Relaxed structures: Pd3AgCu2

One point defect at a time was put into Pd3AgCu2: Ag-on-Cu antisite; Ag vacancy; H interstitial. The perfect cell has 24 atoms. Its lattice was held, and the atoms relaxed.

Pd3AgCu2 (P4/mmm), relaxed in r2SCAN:
{"group": "P4/mmm", "cell": {"a": 2.955, "c": 9.754}, "sites": [["Ag", "1d", 0.5, 0.5, 0.5], ["Cu", "2h", 0.5, 0.5, 0.1548], ["Pd", "1a", 0, 0, 0], ["Pd", "2g", 0, 0, 0.3085]]}

Pd3AgCu2 (P4/mmm), relaxed in r2SCAN+SOC:
{"group": "P4/mmm", "cell": {"a": 2.964, "c": 9.693}, "sites": [["Ag", "1d", 0.5, 0.5, 0.5], ["Cu", "2h", 0.5, 0.5, 0.1549], ["Pd", "1a", 0, 0, 0], ["Pd", "2g", 0, 0, 0.3085]]}

A neutral Ag-on-Cu antisite in Pd3AgCu2 (P4/mmm), 24-atom cell, relaxed in r2SCAN:
{"group": "I4mm", "cell": {"a": 5.909, "c": 19.508}, "sites": [["Ag", "2a", 0, 0, 0.0035], ["Ag", "2a", 0, 0, 0.3286], ["Ag", "2a", 0, 0, 0.4993], ["Ag", "4b", 0, 0.5, 0.0012], ["Cu", "2a", 0, 0, 0.1726], ["Cu", "2a", 0, 0, 0.6691], ["Cu", "2a", 0, 0, 0.8268], ["Cu", "4b", 0, 0.5, 0.1712], ["Cu", "4b", 0, 0.5, 0.3276], ["Pd", "8c", 0.2416, 0.2416, 0.9074], ["Pd", "8c", 0.2439, 0.2439, 0.7472], ["Pd", "8c", 0.2499, 0.2499, 0.0953]]}

A neutral Ag-on-Cu antisite in Pd3AgCu2 (P4/mmm), 24-atom cell, relaxed in PBEsol:
{"group": "I4mm", "cell": {"a": 5.859, "c": 19.391}, "sites": [["Ag", "2a", 0, 0, 0.0033], ["Ag", "2a", 0, 0, 0.3286], ["Ag", "2a", 0, 0, 0.4994], ["Ag", "4b", 0, 0.5, 0.0012], ["Cu", "2a", 0, 0, 0.1724], ["Cu", "2a", 0, 0, 0.6689], ["Cu", "2a", 0, 0, 0.8273], ["Cu", "4b", 0, 0.5, 0.1709], ["Cu", "4b", 0, 0.5, 0.3279], ["Pd", "8c", 0.2422, 0.2422, 0.908], ["Pd", "8c", 0.244, 0.244, 0.7473], ["Pd", "8c", 0.2498, 0.2498, 0.0948]]}

A neutral Ag-on-Cu antisite in Pd3AgCu2 (P4/mmm), 24-atom cell, relaxed in r2SCAN+SOC:
{"group": "I4mm", "cell": {"a": 5.928, "c": 19.385}, "sites": [["Ag", "2a", 0, 0, 0.0035], ["Ag", "2a", 0, 0, 0.3286], ["Ag", "2a", 0, 0, 0.4992], ["Ag", "4b", 0, 0.5, 0.0012], ["Cu", "2a", 0, 0, 0.1726], ["Cu", "2a", 0, 0, 0.6691], ["Cu", "2a", 0, 0, 0.8269], ["Cu", "4b", 0, 0.5, 0.1712], ["Cu", "4b", 0, 0.5, 0.3276], ["Pd", "8c", 0.2414, 0.2414, 0.9074], ["Pd", "8c", 0.2438, 0.2438, 0.7473], ["Pd", "8c", 0.2499, 0.2499, 0.0953]]}

A neutral Ag vacancy in Pd3AgCu2 (P4/mmm), 24-atom cell, relaxed in r2SCAN:
{"group": "I4/mmm", "cell": {"a": 5.909, "c": 19.508}, "sites": [["Ag", "2a", 0, 0, 0], ["Ag", "4c", 0, 0.5, 0], ["Cu", "4e", 0, 0, 0.1701], ["Cu", "4e", 0, 0, 0.3268], ["Cu", "8g", 0, 0.5, 0.1713], ["Pd", "8f", 0.25, 0.25, 0.25], ["Pd", "16m", 0.2456, 0.2456, 0.4063]]}

A neutral Ag vacancy in Pd3AgCu2 (P4/mmm), 24-atom cell, relaxed in PBEsol:
{"group": "I4/mmm", "cell": {"a": 5.859, "c": 19.391}, "sites": [["Ag", "2a", 0, 0, 0], ["Ag", "4c", 0, 0.5, 0], ["Cu", "4e", 0, 0, 0.1695], ["Cu", "4e", 0, 0, 0.3273], ["Cu", "8g", 0, 0.5, 0.1709], ["Pd", "8f", 0.25, 0.25, 0.25], ["Pd", "16m", 0.2452, 0.2452, 0.4071]]}

A neutral Ag vacancy in Pd3AgCu2 (P4/mmm), 24-atom cell, relaxed in r2SCAN+SOC:
{"group": "I4/mmm", "cell": {"a": 5.928, "c": 19.385}, "sites": [["Ag", "2a", 0, 0, 0], ["Ag", "4c", 0, 0.5, 0], ["Cu", "4e", 0, 0, 0.1699], ["Cu", "4e", 0, 0, 0.3268], ["Cu", "8g", 0, 0.5, 0.1712], ["Pd", "8f", 0.25, 0.25, 0.25], ["Pd", "16m", 0.2454, 0.2454, 0.4063]]}

A neutral H interstitial in Pd3AgCu2 (P4/mmm), 24-atom cell, relaxed in r2SCAN:
25
Lattice="0 5.9093 0 -5.9093 0 0 2.9547 2.9547 9.7538" pbc="T T T"
Cu -4.432 1.466 1.432
Cu -1.477 1.469 1.397
Cu -1.477 4.395 1.44
Cu -4.432 4.397 1.484
Pd -2.938 2.911 2.929
Pd -0.016 2.911 2.929
Pd -2.937 5.905 2.917
Pd -0.017 5.905 2.917
Ag -4.432 4.396 4.701
Ag -4.432 1.452 4.793
Ag -1.477 1.459 4.809
Ag -1.477 4.413 4.782
Pd -2.96 2.943 6.659
Pd 0.006 2.943 6.659
H 1.477 4.964 6.661
Pd -2.934 5.889 6.678
Pd -0.02 5.889 6.678
Cu -1.477 4.385 8.193
Cu -1.477 7.399 8.157
Cu 1.477 7.39 8.18
Cu 1.477 4.37 8.269
Pd -2.936 5.908 9.674
Pd -0.018 5.908 9.674
Pd -2.939 8.821 9.709
Pd -0.015 8.821 9.709

A neutral H interstitial in Pd3AgCu2 (P4/mmm), 24-atom cell, relaxed in PBEsol:
25
Lattice="0 5.8587 0 -5.8587 0 0 2.9294 2.9294 9.6954" pbc="T T T"
Cu -4.394 1.46 1.433
Cu -1.465 1.461 1.377
Cu -1.465 4.366 1.437
Cu -4.394 4.366 1.501
Pd -2.903 2.885 2.925
Pd -0.026 2.885 2.925
Pd -2.904 5.869 2.913
Pd -0.025 5.869 2.913
Ag -4.394 4.37 4.653
Ag -4.394 1.446 4.765
Ag -1.465 4.383 4.76
Ag -1.465 7.309 4.803
Pd -2.947 2.934 6.609
Pd 0.017 2.934 6.609
H 1.465 4.758 6.584
Pd -2.931 5.834 6.627
Pd 0.001 5.834 6.627
Cu -1.465 4.36 8.134
Cu -1.465 7.335 8.078
Cu 1.465 7.328 8.128
Cu 1.465 4.348 8.242
Pd -2.903 5.871 9.62
Pd -0.027 5.871 9.62
Pd -2.903 8.745 9.65
Pd -0.026 8.745 9.65

A neutral H interstitial in Pd3AgCu2 (P4/mmm), 24-atom cell, relaxed in r2SCAN+SOC:
25
Lattice="0 5.9278 0 -5.9278 0 0 2.9639 2.9639 9.6927" pbc="T T T"
Cu -4.446 1.467 1.423
Cu -1.482 1.47 1.387
Cu -1.482 4.411 1.432
Cu -4.446 4.413 1.477
Pd -2.947 2.918 2.909
Pd -0.017 2.918 2.909
Pd -2.946 5.924 2.902
Pd -0.018 5.924 2.902
Ag -4.446 4.407 4.67
Ag -4.446 1.458 4.763
Ag -1.482 1.465 4.78
Ag -1.482 4.424 4.752
Pd -2.97 2.952 6.618
Pd 0.006 2.952 6.618
H 1.482 4.998 6.619
Pd -2.942 5.907 6.633
Pd -0.022 5.907 6.633
Cu -1.482 4.4 8.142
Cu -1.482 7.419 8.104
Cu 1.482 7.41 8.128
Cu 1.482 4.385 8.218
Pd -2.945 5.926 9.616
Pd -0.019 5.926 9.616
Pd -2.948 8.847 9.646
Pd -0.016 8.847 9.646
